Relaxed structures: LaAlP2O6

Hydrostatic pressure was applied to LaAlP2O6. The atoms and the lattice relaxed at each pressure.

LaAlP2O6 (R-3m), unstable to distortion according to a learned potential, relaxed in HSE06 (VASP):
{"group": "R-3m", "cell": {"a": 5.081, "c": 15.42}, "sites": [["Al", "3b", 0, 0, 0.5], ["La", "3a", 0, 0, 0], ["O", "18h", 0.0074, 0.5037, 0.9098], ["P", "6c", 0, 0, 0.1995]]}

LaAlP2O6 (R-3m), unstable to distortion according to a learned potential, relaxed in r2SCAN+D4 (VASP):
{"group": "R-3m", "cell": {"a": 5.077, "c": 15.344}, "sites": [["Al", "3b", 0, 0, 0.5], ["La", "3a", 0, 0, 0], ["O", "18h", 0.0062, 0.5031, 0.9102], ["P", "6c", 0, 0, 0.2]]}

LaAlP2O6 (R-3m), at 5 GPa, relaxed in HSE06 (VASP):
{"group": "R-3m", "cell": {"a": 5.031, "c": 15.199}, "sites": [["Al", "3b", 0, 0, 0.5], ["La", "3a", 0, 0, 0], ["O", "18h", 0.0059, 0.503, 0.9109], ["P", "6c", 0, 0, 0.1999]]}

LaAlP2O6 (R-3m), at 5 GPa, relaxed in PBEsol (VASP):
{"group": "R-3m", "cell": {"a": 5.023, "c": 15.14}, "sites": [["Al", "3b", 0, 0, 0.5], ["La", "3a", 0, 0, 0], ["O", "18h", 0.0038, 0.5019, 0.9121], ["P", "6c", 0, 0, 0.1996]]}

LaAlP2O6 (R-3m), at 5 GPa, relaxed in r2SCAN (VASP):
{"group": "R-3m", "cell": {"a": 5.042, "c": 15.182}, "sites": [["Al", "3b", 0, 0, 0.5], ["La", "3a", 0, 0, 0], ["O", "18h", 0.0052, 0.5026, 0.911], ["P", "6c", 0, 0, 0.2003]]}

LaAlP2O6 (R-3m), at 5 GPa, relaxed in r2SCAN+D4 (VASP):
{"group": "R-3m", "cell": {"a": 5.029, "c": 15.129}, "sites": [["Al", "3b", 0, 0, 0.5], ["La", "3a", 0, 0, 0], ["O", "18h", 0.0049, 0.5024, 0.9113], ["P", "6c", 0, 0, 0.2004]]}

LaAlP2O6 (R-3m), at 10 GPa, relaxed in HSE06 (VASP):
{"group": "R-3m", "cell": {"a": 4.986, "c": 15.008}, "sites": [["Al", "3b", 0, 0, 0.5], ["La", "3a", 0, 0, 0], ["O", "18h", 0.0047, 0.5023, 0.9118], ["P", "6c", 0, 0, 0.2002]]}

LaAlP2O6 (R-3m), at 10 GPa, relaxed in PBEsol (VASP):
{"group": "R-3m", "cell": {"a": 4.978, "c": 14.956}, "sites": [["Al", "3b", 0, 0, 0.5], ["La", "3a", 0, 0, 0], ["O", "18h", 0.0027, 0.5013, 0.913], ["P", "6c", 0, 0, 0.1998]]}

LaAlP2O6 (R-3m), at 10 GPa, relaxed in r2SCAN (VASP):
{"group": "R-3m", "cell": {"a": 4.998, "c": 14.996}, "sites": [["Al", "3b", 0, 0, 0.5], ["La", "3a", 0, 0, 0], ["O", "18h", 0.004, 0.502, 0.9119], ["P", "6c", 0, 0, 0.2006]]}

LaAlP2O6 (R-3m), at 10 GPa, relaxed in r2SCAN+D4 (VASP):
{"group": "R-3m", "cell": {"a": 4.986, "c": 14.949}, "sites": [["Al", "3b", 0, 0, 0.5], ["La", "3a", 0, 0, 0], ["O", "18h", 0.0037, 0.5019, 0.9122], ["P", "6c", 0, 0, 0.2006]]}

LaAlP2O6 (R-3m), at 15 GPa, relaxed in HSE06 (VASP):
{"group": "R-3m", "cell": {"a": 4.947, "c": 14.849}, "sites": [["Al", "3b", 0, 0, 0.5], ["La", "3a", 0, 0, 0], ["O", "18h", 0.0036, 0.5018, 0.9126], ["P", "6c", 0, 0, 0.2005]]}

LaAlP2O6 (R-3m), at 15 GPa, relaxed in PBEsol (VASP):
{"group": "R-3m", "cell": {"a": 4.937, "c": 14.801}, "sites": [["Al", "3b", 0, 0, 0.5], ["La", "3a", 0, 0, 0], ["O", "18h", 0.0017, 0.5008, 0.9138], ["P", "6c", 0, 0, 0.1999]]}

LaAlP2O6 (R-3m), at 15 GPa, relaxed in r2SCAN (VASP):
{"group": "R-3m", "cell": {"a": 4.959, "c": 14.839}, "sites": [["Al", "3b", 0, 0, 0.5], ["La", "3a", 0, 0, 0], ["O", "18h", 0.003, 0.5015, 0.9127], ["P", "6c", 0, 0, 0.2008]]}

LaAlP2O6 (R-3m), at 15 GPa, relaxed in r2SCAN+D4 (VASP):
{"group": "R-3m", "cell": {"a": 4.947, "c": 14.796}, "sites": [["Al", "3b", 0, 0, 0.5], ["La", "3a", 0, 0, 0], ["O", "18h", 0.0027, 0.5014, 0.9129], ["P", "6c", 0, 0, 0.2009]]}
